Relaxed structures: AgIn8

Hydrostatic pressure was applied to AgIn8. The atoms and the lattice relaxed at each pressure.

AgIn8 (I4/mmm), relaxed in PBEsol (VASP):
{"group": "I4/mmm", "cell": {"a": 9.828, "c": 4.514}, "sites": [["Ag", "2a", 0, 0, 0], ["In", "8h", 0.1596, 0.1596, 0.5], ["In", "8i", 0, 0.3268, 0]]}

AgIn8 (I4/mmm), at 2 GPa, relaxed in r2SCAN (VASP):
{"group": "I4/mmm", "cell": {"a": 9.801, "c": 4.495}, "sites": [["Ag", "2a", 0, 0, 0], ["In", "8h", 0.1601, 0.1601, 0.5], ["In", "8i", 0, 0.3273, 0]]}

AgIn8 (I4/mmm), at 2 GPa, relaxed in PBEsol (VASP):
{"group": "I4/mmm", "cell": {"a": 9.704, "c": 4.462}, "sites": [["Ag", "2a", 0, 0, 0], ["In", "8h", 0.16, 0.16, 0.5], ["In", "8i", 0, 0.3272, 0]]}

AgIn8 (I4/mmm), at 4 GPa, relaxed in r2SCAN (VASP):
{"group": "I4/mmm", "cell": {"a": 9.338, "c": 4.805}, "sites": [["Ag", "2a", 0, 0, 0], ["In", "8h", 0.1627, 0.1627, 0.5], ["In", "8i", 0, 0.3266, 0]]}

AgIn8 (I4/mmm), at 4 GPa, relaxed in PBEsol (VASP):
{"group": "I4/mmm", "cell": {"a": 9.261, "c": 4.748}, "sites": [["Ag", "2a", 0, 0, 0], ["In", "8h", 0.1626, 0.1626, 0.5], ["In", "8i", 0, 0.3263, 0]]}

AgIn8 (I4/mmm), at 6 GPa, relaxed in r2SCAN (VASP):
{"group": "I4/mmm", "cell": {"a": 9.608, "c": 4.4}, "sites": [["Ag", "2a", 0, 0, 0], ["In", "8h", 0.1607, 0.1607, 0.5], ["In", "8i", 0, 0.3277, 0]]}

AgIn8 (I4/mmm), at 6 GPa, relaxed in PBEsol (VASP):
{"group": "I4/mmm", "cell": {"a": 9.527, "c": 4.365}, "sites": [["Ag", "2a", 0, 0, 0], ["In", "8h", 0.1605, 0.1605, 0.5], ["In", "8i", 0, 0.3277, 0]]}
